Relaxed structures: TiO2

Films of TiO2 with (100) faces were cut to different thicknesses. Each has the bulk's composition, and bare surfaces. The in-plane lattice was held at the bulk's, and all atoms relaxed.

The (100) surface of TiO2 (C2/m), 11.6 Å film, relaxed in LDA (Quantum ESPRESSO):
24
Lattice="3.7045 0 0 0 6.4771 0 0 0 23.2047" pbc="T T F"
O 0 2.662 6.586
O 0 6.19 7.013
Ti 0 4.283 7.352
O 1.852 4.375 7.717
Ti 0 1.264 7.832
O 1.852 1.537 8.451
O 0 3.489 9.093
Ti 1.852 3.697 9.583
O 0 0.648 9.779
Ti 1.852 0.626 10.274
O 1.852 5.249 10.337
O 1.852 2.469 10.975
O 1.852 0.485 12.229
Ti 1.852 2.327 12.931
O 1.852 4.181 12.867
O 0 2.306 13.425
Ti 1.852 5.734 13.622
O 0 5.942 14.112
O 1.852 1.416 14.754
Ti 0 1.689 15.372
O 1.852 5.055 15.487
Ti 0 5.147 15.853
O 0 3.24 16.191
O 0 0.291 16.618
